Relaxed structures: NbTe2

The amount of Bi in NbTe2 was varied, by putting it in place of one Nb atom in cells of 27 and 12 atoms. In each cell the atoms and the lattice relaxed.

NbTe2 (P-3m1), relaxed in HSE06+D3(BJ) (our DFT code):
{"group": "P-3m1", "cell": {"a": 3.587, "c": 6.448}, "sites": [["Nb", "1a", 0, 0, 0], ["Te", "2d", "1/3", "2/3", 0.2817]]}

NbTe2 (P-3m1), relaxed in optB88-vdW (CP2K):
{"group": "P-3m1", "cell": {"a": 3.757, "c": 7.002}, "sites": [["Nb", "1a", 0, 0, 0], ["Te", "2d", "1/3", "2/3", 0.2619]]}

Bi substituting for Nb in NbTe2 (P-3m1), 11.1% Bi, relaxed in r2SCAN+D3(BJ) (our DFT code) (doubtful: the cells may differ in a second way, such as a distortion that only some of them made, so their differences needn't come from the stated change):
{"group": "R3m", "cell": {"a": 11.342, "c": 20.005}, "sites": [["Bi", "3a", 0, 0, 0.9999], ["Nb", "3a", 0, 0, 0.3319], ["Nb", "3a", 0, 0, 0.6661], ["Nb", "18c", 0.0153, 0.305, 0.3339], ["Te", "9b", 0.0834, 0.5417, 0.5803], ["Te", "9b", 0.1033, 0.5516, 0.2543], ["Te", "9b", 0.1042, 0.2085, 0.2325], ["Te", "9b", 0.2066, 0.4131, 0.744], ["Te", "9b", 0.2146, 0.1073, 0.4297], ["Te", "9b", 0.2202, 0.1101, 0.7598]]}

Bi substituting for Nb in NbTe2 (P-3m1), 11.1% Bi, relaxed in rVV10 (our DFT code) (doubtful: the cells may differ in a second way, such as a distortion that only some of them made, so their differences needn't come from the stated change):
{"group": "R3m", "cell": {"a": 11.531, "c": 20.188}, "sites": [["Bi", "3a", 0, 0, 0.0011], ["Nb", "3a", 0, 0, 0.3316], ["Nb", "3a", 0, 0, 0.665], ["Nb", "18c", 0.0141, 0.3022, 0.3338], ["Te", "9b", 0.0831, 0.5416, 0.5795], ["Te", "9b", 0.1021, 0.5511, 0.2544], ["Te", "9b", 0.1042, 0.2084, 0.2314], ["Te", "9b", 0.2056, 0.4111, 0.7447], ["Te", "9b", 0.2138, 0.1069, 0.4309], ["Te", "9b", 0.2206, 0.1103, 0.7598]]}

Bi substituting for Nb in NbTe2 (P-3m1), 11.1% Bi, relaxed in HSE06+D3(BJ) (our DFT code) (doubtful: the cells may differ in a second way, such as a distortion that only some of them made, so their differences needn't come from the stated change):
{"group": "R3m", "cell": {"a": 11.067, "c": 18.924}, "sites": [["Bi", "3a", 0, 0, 0.9962], ["Nb", "3a", 0, 0, 0.332], ["Nb", "3a", 0, 0, 0.6705], ["Nb", "18c", 0.0168, 0.3037, 0.3337], ["Te", "9b", 0.0815, 0.5408, 0.5746], ["Te", "9b", 0.1031, 0.5516, 0.252], ["Te", "9b", 0.1038, 0.2076, 0.2262], ["Te", "9b", 0.2063, 0.4125, 0.7455], ["Te", "9b", 0.2141, 0.1071, 0.4356], ["Te", "9b", 0.2221, 0.1111, 0.7669]]}

Bi substituting for Nb in NbTe2 (P-3m1), 11.1% Bi, relaxed in optB88-vdW (CP2K) (doubtful: the cells may differ in a second way, such as a distortion that only some of them made, so their differences needn't come from the stated change):
{"group": "R3m", "cell": {"a": 11.555, "c": 20.492}, "sites": [["Bi", "3a", 0, 0, 0.0013], ["Nb", "3a", 0, 0, 0.3311], ["Nb", "3a", 0, 0, 0.6633], ["Nb", "18c", 0.0138, 0.3036, 0.3335], ["Te", "9b", 0.0843, 0.5421, 0.5807], ["Te", "9b", 0.1028, 0.5514, 0.2545], ["Te", "9b", 0.1049, 0.2098, 0.2331], ["Te", "9b", 0.2061, 0.4123, 0.7442], ["Te", "9b", 0.2145, 0.1073, 0.4283], ["Te", "9b", 0.2199, 0.11, 0.7573]]}

Bi substituting for Nb in NbTe2 (P-3m1), 25% Bi, relaxed in r2SCAN+D3(BJ) (our DFT code):
12
Lattice="0.001 0.0006 6.6132 7.8616 -0.0001 0.0012 3.9307 6.8083 0.0012" pbc="T T T"
Nb 5.905 3.423 0.026
Nb 9.787 3.424 0.027
Nb 7.847 6.785 0.027
Te 3.916 2.275 1.723
Te 7.847 2.42 1.789
Te 6.007 5.606 1.789
Te 9.687 5.607 1.79
Te 2.099 1.226 4.861
Te 5.736 1.225 4.861
Te 3.917 4.375 4.861
Te 7.848 4.545 4.906
Bi 7.848 0.006 6.577

Bi substituting for Nb in NbTe2 (P-3m1), 25% Bi, relaxed in rVV10 (our DFT code):
12
Lattice="-0.0007 -0.0004 6.611 8.0097 0.001 -0.0008 4.0057 6.936 -0.0008" pbc="T T T"
Nb 6.075 3.521 0.048
Nb 9.918 3.517 0.052
Nb 7.992 6.852 0.052
Te 3.991 2.318 1.715
Te 7.995 2.452 1.824
Te 6.109 5.719 1.824
Te 9.883 5.72 1.821
Te 2.166 1.265 4.841
Te 5.813 1.265 4.844
Te 3.989 4.423 4.844
Te 7.995 4.63 4.862
Bi 7.995 0.006 6.473

Bi substituting for Nb in NbTe2 (P-3m1), 25% Bi, relaxed in optB88-vdW (CP2K):
12
Lattice="-0.0004 -0.0002 6.7352 8.0082 0.0002 -0.0005 4.0043 6.9352 -0.0005" pbc="T T T"
Nb 6.053 3.509 0.046
Nb 9.934 3.508 0.046
Nb 7.993 6.87 0.046
Te 3.989 2.317 1.721
Te 7.993 2.456 1.821
Te 6.111 5.716 1.821
Te 9.876 5.716 1.819
Te 2.158 1.26 4.962
Te 5.82 1.259 4.962
Te 3.988 4.432 4.962
Te 7.992 4.629 5.003
Bi 7.994 0.006 6.618
